MgPb2SnS4 (Cmmm)

The starting structure is that of PbS (Fm-3m), with 1/4 of the Pb replaced by Mg and 1/4 of the Pb replaced by Sn in one ordered arrangement.

We optimised the atoms and lattice with plane-wave r2SCAN in VASP, keeping the symmetry. We then ran the hybrid HSE06 (VASP) on the result. For comparison we relaxed it with PBEsol (VASP).

Computing times, on virtual CPUs of a shared AMD EPYC server
Method | k-points | One run
r2SCAN (VASP) | 6×6×10 | 4.5 min on 6 CPUs
PBEsol (VASP) | 6×6×10 | 3 min on 2 CPUs
r2SCAN+rVV10 (VASP) | 6×6×10 | 3.6 min on 12 CPUs
SCAN+rVV10 (VASP) | 6×6×10 | 3.4 min on 8 CPUs
HSE06 (VASP) | 4×4×6 | 31 min on 16 CPUs
One run is the wall time to compute the 8-atom cell from scratch, at fixed geometry with those k-points, plus any analysis of its bands, orbitals and charges, which differs between methods.

A machine-learned potential finds that this structure, once disturbed, distorts and gains at least 27 meV per atom. Spin-orbit coupling is left out of the properties listed below, though the crystal holds Pb. The formation energy's elemental references include the S8 molecule. Optical values are for the mean permittivity over polarisations, from direct transitions, broadened by 0.1 eV or more, and lack excitons, local fields and phonons. They have a k-mesh of their own (10×10×14), which can leave them a few per cent off. For HSE06 they come from the transitions of r2SCAN, all moved by the difference between the direct gaps, which can jump by a few tenths of an eV where that gap changes its k-point or its bands. The onset of absorption is not the band gap. In tests on known crystals, it was typically 23% too low in PBEsol and 8% too low in r2SCAN, but 9% too high with the hybrid HSE06. In tests on transparent crystals, the index at 589 nm was typically 11% too high in PBEsol and 6% too high in r2SCAN, and 3 or 4% off with the hybrid HSE06.

{"space_group": "Cmmm (No. 65)", "abc_angstrom": [8.208, 11.548, 4.081], "angles": [90, 90, 90], "sites": [["Mg", "2d", 0, 0, 0.5], ["S", "4g", 0.2302, 0, 0], ["S", "4j", 0, 0.2359, 0.5], ["Sn", "2c", 0, 0.5, 0.5], ["Pb", "4e", 0.25, 0.25, 0]]}

Mg has 6 S at 2.72 to 2.78 Å; Sn has 6 S at 3.01 to 3.05 Å; Pb has 6 S at 2.89 to 2.90 Å.

At 0 K, the machine-learned potential SevenNet-0 finds it unstable, with imaginary vibration at the zone centre (down to 94i cm⁻¹).

Property | r2SCAN | HSE06 | PBEsol
Band gap (eV) | 0.55 | 0.71 | 0.07
Formation energy (eV/atom) | −0.766 | n/a | −0.682
Volume per atom (Å³) | 24.18 | n/a | 23.46
Onset of strong absorption (10 per μm), in eV | 2.14 | 2.28 | 1.75
Reflectance at 589 nm (%) | 39.4 | 37.2 | 45.4
Refractive index at 589 nm | 4.33 | 4.10 | 4.79

In r2SCAN the valence edge is mainly S p and Pb s; the conduction edge is mainly Pb p and S s.